Relaxed structures: Ni2GeO4

In Ni2GeO4, one Ge atom in 4 was replaced by V or Nb. All runs used one cell of 28 atoms, in which the atoms and the lattice relaxed.

V substituting for Ge in Ni2GeO4 (Fd-3m), 1 in 4, spin-polarized, relaxed in r2SCAN (our DFT code):
{"group": "P-4m2", "cell": {"a": 5.806, "c": 8.275}, "sites": [["Ge", "1c", 0.5, 0.5, 0.5], ["Ge", "2g", 0, 0.5, 0.7506], ["Ni", "4j", 0, 0.251, 0.3763], ["Ni", "4k", 0.2493, 0.5, 0.1267], ["O", "4j", 0, 0.2504, 0.6247], ["O", "4j", 0, 0.2523, 0.1308], ["O", "4k", 0.2493, 0.5, 0.8766], ["O", "4k", 0.2505, 0.5, 0.3754], ["V", "1a", 0, 0, 0]]}

V substituting for Ge in Ni2GeO4 (Fd-3m), 1 in 4, spin-polarized, relaxed in PBEsol (our DFT code):
{"group": "P-4m2", "cell": {"a": 5.798, "c": 8.195}, "sites": [["Ge", "1c", 0.5, 0.5, 0.5], ["Ge", "2g", 0, 0.5, 0.7508], ["Ni", "4j", 0, 0.2508, 0.3751], ["Ni", "4k", 0.2481, 0.5, 0.1262], ["O", "4j", 0, 0.2462, 0.6238], ["O", "4j", 0, 0.2489, 0.1244], ["O", "4k", 0.2464, 0.5, 0.3736], ["O", "4k", 0.2532, 0.5, 0.8778], ["V", "1a", 0, 0, 0]]}

V substituting for Ge in Ni2GeO4 (Fd-3m), 1 in 4, spin-polarized, relaxed in SOGGA11 (VASP):
{"group": "P-4m2", "cell": {"a": 5.871, "c": 8.326}, "sites": [["Ge", "1c", 0.5, 0.5, 0.5], ["Ge", "2g", 0, 0.5, 0.7501], ["Ni", "4j", 0, 0.2513, 0.3755], ["Ni", "4k", 0.2487, 0.5, 0.126], ["O", "4j", 0, 0.2451, 0.1235], ["O", "4j", 0, 0.2516, 0.6259], ["O", "4k", 0.2466, 0.5, 0.8756], ["O", "4k", 0.2524, 0.5, 0.3755], ["V", "1a", 0, 0, 0]]}

Nb substituting for Ge in Ni2GeO4 (Fd-3m), 1 in 4, spin-polarized, relaxed in r2SCAN (our DFT code):
{"group": "P-4m2", "cell": {"a": 5.862, "c": 8.309}, "sites": [["Ge", "1c", 0.5, 0.5, 0.5], ["Ge", "2g", 0, 0.5, 0.749], ["Nb", "1a", 0, 0, 0], ["Ni", "4j", 0, 0.2532, 0.3798], ["Ni", "4k", 0.2535, 0.5, 0.1296], ["O", "4j", 0, 0.2483, 0.6267], ["O", "4j", 0, 0.2608, 0.1332], ["O", "4k", 0.246, 0.5, 0.8765], ["O", "4k", 0.2506, 0.5, 0.3774]]}

Nb substituting for Ge in Ni2GeO4 (Fd-3m), 1 in 4, spin-polarized, relaxed in PBEsol (our DFT code):
{"group": "P-4m2", "cell": {"a": 5.845, "c": 8.267}, "sites": [["Ge", "1c", 0.5, 0.5, 0.5], ["Ge", "2g", 0, 0.5, 0.7489], ["Nb", "1a", 0, 0, 0], ["Ni", "4j", 0, 0.2532, 0.3793], ["Ni", "4k", 0.2534, 0.5, 0.1293], ["O", "4j", 0, 0.245, 0.6254], ["O", "4j", 0, 0.2605, 0.132], ["O", "4k", 0.2474, 0.5, 0.3754], ["O", "4k", 0.2506, 0.5, 0.8783]]}

Nb substituting for Ge in Ni2GeO4 (Fd-3m), 1 in 4, spin-polarized, relaxed in SOGGA11 (VASP):
{"group": "P-4m2", "cell": {"a": 5.928, "c": 8.366}, "sites": [["Ge", "1c", 0.5, 0.5, 0.5], ["Ge", "2g", 0, 0.5, 0.7488], ["Nb", "1a", 0, 0, 0], ["Ni", "4j", 0, 0.2539, 0.3801], ["Ni", "4k", 0.255, 0.5, 0.1301], ["O", "4j", 0, 0.2499, 0.6294], ["O", "4j", 0, 0.2562, 0.1291], ["O", "4k", 0.2446, 0.5, 0.8755], ["O", "4k", 0.2525, 0.5, 0.3787]]}
